Relaxed structures: BSi2As

In BSi2As, every As atom was replaced by Sb or Bi. Each began in the structure of BSi2As, and the atoms and the lattice relaxed within its symmetry.

BSi2As (I-42d), relaxed in vdW-DF2 (VASP):
{"group": "I-42d", "cell": {"a": 5.217, "c": 10.265}, "sites": [["As", "4b", 0, 0, 0.5], ["B", "4a", 0, 0, 0], ["Si", "8d", 0.1847, 0.75, 0.125]]}

BSi2Sb (I-42d), relaxed in PBEsol (our DFT code):
{"group": "I-42d", "cell": {"a": 5.318, "c": 10.317}, "sites": [["B", "4a", 0, 0, 0], ["Sb", "4b", 0, 0, 0.5], ["Si", "8d", 0.1598, 0.75, 0.125]]}

BSi2Sb (I-42d), relaxed in vdW-DF2 (VASP):
{"group": "I-42d", "cell": {"a": 5.487, "c": 10.605}, "sites": [["B", "4a", 0, 0, 0], ["Sb", "4b", 0, 0, 0.5], ["Si", "8d", 0.1607, 0.75, 0.125]]}

BSi2Bi (I-42d), relaxed in PBEsol (our DFT code):
{"group": "I-42d", "cell": {"a": 5.428, "c": 10.393}, "sites": [["B", "4a", 0, 0, 0], ["Bi", "4b", 0, 0, 0.5], ["Si", "8d", 0.1455, 0.75, 0.125]]}

BSi2Bi (I-42d), relaxed in vdW-DF2 (VASP):
{"group": "I-42d", "cell": {"a": 5.622, "c": 10.7}, "sites": [["B", "4a", 0, 0, 0], ["Bi", "4b", 0, 0, 0.5], ["Si", "8d", 0.1471, 0.75, 0.125]]}

BSi2Sb (I-42d), held on the lattice of BSi2As, relaxed in r2SCAN (our DFT code):
{"group": "I-42d", "cell": {"a": 5.085, "c": 10.044}, "sites": [["B", "4a", 0, 0, 0], ["Sb", "4b", 0, 0, 0.5], ["Si", "8d", 0.1581, 0.75, 0.125]]}

BSi2Sb (I-42d), held on the lattice of BSi2As, relaxed in PBEsol (our DFT code):
{"group": "I-42d", "cell": {"a": 5.072, "c": 10.02}, "sites": [["B", "4a", 0, 0, 0], ["Sb", "4b", 0, 0, 0.5], ["Si", "8d", 0.1551, 0.75, 0.125]]}

BSi2Sb (I-42d), held on the lattice of BSi2As, relaxed in vdW-DF2 (VASP):
{"group": "I-42d", "cell": {"a": 5.216, "c": 10.267}, "sites": [["B", "4a", 0, 0, 0], ["Sb", "4b", 0, 0, 0.5], ["Si", "8d", 0.1572, 0.75, 0.125]]}
